Relaxed structures: Sn2GeTe4Se2

In a sheet of Sn2GeTe4Se2, every Ge atom was replaced by Si, Zr or Hf. Each began in the structure of Sn2GeTe4Se2, and the atoms and the in-plane lattice relaxed within its symmetry.

A sheet of Sn2SiTe4Se2, relaxed in r2SCAN (VASP):
9
Lattice="10.3488 -0.0095 0 -0.7438 3.862 0 0 0 16.5277" pbc="T T F"
Te 4.177 2.807 6.441
Te 0.894 0.172 6.557
Se 7.96 1.533 6.894
Sn 3.246 0.625 8.171
Si -0.372 1.931 8.264
Sn 6.359 3.227 8.356
Se 1.645 2.319 9.634
Te 8.711 3.68 9.971
Te 5.428 1.046 10.087

A sheet of Sn2SiTe4Se2, relaxed in PBEsol (VASP):
9
Lattice="10.4141 0.0815 0 -0.7147 3.7109 0 0 0 16.5277" pbc="T T F"
Te 4.219 2.737 6.422
Te 0.899 0.173 6.555
Se 8.082 1.557 6.829
Sn 3.252 0.626 8.236
Si -0.357 1.855 8.264
Sn 6.447 3.166 8.291
Se 1.617 2.236 9.699
Te 8.8 3.619 9.973
Te 5.481 1.056 10.106

A sheet of Sn2ZrTe4Se2, relaxed in r2SCAN (VASP):
9
Lattice="10.8852 0.1255 0 -0.7321 3.8009 0 0 0 16.6637" pbc="T T F"
Te 1.104 0.213 6.476
Te 4.391 2.817 6.538
Se 8.275 1.594 6.856
Sn 3.459 0.666 8.329
Zr -0.366 1.9 8.332
Sn 6.694 3.26 8.335
Se 1.878 2.333 9.808
Te 5.762 1.11 10.126
Te 9.049 3.714 10.187

A sheet of Sn2ZrTe4Se2, relaxed in PBEsol (VASP):
9
Lattice="10.8286 0.1721 0 -0.7107 3.6901 0 0 0 16.6637" pbc="T T F"
Te 1.122 0.216 6.48
Te 4.363 2.754 6.523
Se 8.282 1.595 6.801
Zr -0.355 1.845 8.332
Sn 6.687 3.201 8.283
Sn 3.431 0.661 8.38
Se 1.836 2.267 9.862
Te 5.755 1.108 10.141
Te 8.996 3.646 10.184

A sheet of Sn2HfTe4Se2, relaxed in r2SCAN (VASP):
9
Lattice="10.8393 0.1172 0 -0.7318 3.7999 0 0 0 16.6594" pbc="T T F"
Te 1.069 0.206 6.489
Te 4.383 2.815 6.529
Se 8.265 1.592 6.871
Sn 3.438 0.662 8.307
Hf -0.366 1.9 8.33
Sn 6.67 3.255 8.352
Se 1.842 2.325 9.789
Te 5.725 1.103 10.13
Te 9.039 3.711 10.171

A sheet of Sn2HfTe4Se2, relaxed in PBEsol (VASP):
9
Lattice="10.7769 0.1549 0 -0.7134 3.7041 0 0 0 16.6594" pbc="T T F"
Te 1.084 0.209 6.491
Te 4.343 2.757 6.523
Se 8.259 1.591 6.817
Hf -0.357 1.852 8.33
Sn 6.651 3.202 8.297
Sn 3.412 0.657 8.362
Se 1.804 2.268 9.843
Te 5.721 1.102 10.137
Te 8.98 3.65 10.168

A sheet of Sn2HfTe4Se2, held on the lattice of Sn2GeTe4Se2, relaxed in r2SCAN (VASP):
9
Lattice="10.608 0.0785 0 -0.7297 3.7886 0 0 0 16.4401" pbc="T T F"
Te 1.043 0.201 6.363
Te 4.271 2.787 6.402
Se 8.069 1.554 6.743
Sn 3.368 0.649 8.19
Hf -0.365 1.894 8.22
Sn 6.51 3.218 8.25
Se 1.81 2.313 9.697
Te 5.608 1.08 10.038
Te 8.835 3.666 10.077

A sheet of Sn2HfTe4Se2, held on the lattice of Sn2GeTe4Se2, relaxed in PBEsol (VASP):
9
Lattice="10.5487 0.1181 0 -0.7107 3.6901 0 0 0 16.4401" pbc="T T F"
Te 1.061 0.204 6.367
Te 4.227 2.728 6.395
Se 8.071 1.555 6.679
Hf -0.355 1.845 8.22
Sn 6.493 3.164 8.18
Sn 3.345 0.644 8.26
Se 1.767 2.254 9.761
Te 5.611 1.081 10.045
Te 8.777 3.604 10.073
